Orthorhombic Ba2Au4AlGaGe2 from first principles

Ba2Au4AlGaGe2 was built from BaAu2GaGe (I-4m2) by replacing 50% of the Ga by Al in an ordered pattern.

How was it computed?
Structure relaxed by r2SCAN in our DFT code. Relaxed separately: the hybrid HSE06 (our DFT code), PBEsol (our DFT code) and the machine-learned potential PET-OMat-S.

Computing times, on virtual CPUs of a shared Intel Xeon server
Method | k-points | One run
r2SCAN (our DFT code) | 8×8×7 | 4.9 min on 2 CPUs
PBEsol (our DFT code) | 8×8×7 | 2.8 min on 2 CPUs
MS-PBEl (VASP) | 8×8×7 | not given
r2SCAN+rVV10 (our DFT code) | 8×8×7 | 2.7 min on 2 CPUs
HSE06 (our DFT code) | 8×8×7 | 2.7 min on 16 CPUs
HSE12s (our DFT code) | 8×8×7 | 2.9 min on 16 CPUs
PET-OMat-S | n/a | under 1 s on 1 CPU
One run is the wall time to compute the 10-atom cell from scratch, at fixed geometry with those k-points, plus any analysis of its bands, orbitals and charges, which differs between methods.

HSE06 tends to make a metal's bands too wide and its moments too large, so a GGA is often nearer to measurement. The density of states is a broadened average over interpolated bands, and can be 20% or more from the value at the Fermi level itself.

What does the calculation predict?
Method | Formation energy (eV/atom) | Volume per atom (Å³) | Bulk modulus (GPa) | Density of states within 0.4 eV of E_F (states/eV per atom)
r2SCAN | −0.563 | 23.13 | n/a | 0.43
HSE06 | −0.515 | 23.24 | n/a | 0.39
PBEsol | −0.559 | 22.40 | n/a | 0.46
PET-OMat-S | −0.539 | 23.89 | 56 | n/a

It has no band gap in r2SCAN. It has none in HSE06 or HSE12s either.

What is known of its stability?
At 0 K, r2SCAN finds no imaginary vibration at the zone centre.

Where are the atoms?
The crystal is orthorhombic (C222). Its primitive cell in fractional coordinates:
a, b, c = 6.382, 6.382, 6.485 Å; α, β, γ = 90°, 90°, 61.13°
Al 0 0.5 0.75
Ga 0.5 0 0.25
Ge 0.5 0 0.75
Ge 0 0.5 0.25
Ba 0 0 0.0037
Ba 0.5 0.5 0.4963
Au 0.1305 0.1375 0.5042
Au 0.6375 0.6305 0.9958
Au 0.3625 0.3695 0.9958
Au 0.8695 0.8625 0.5042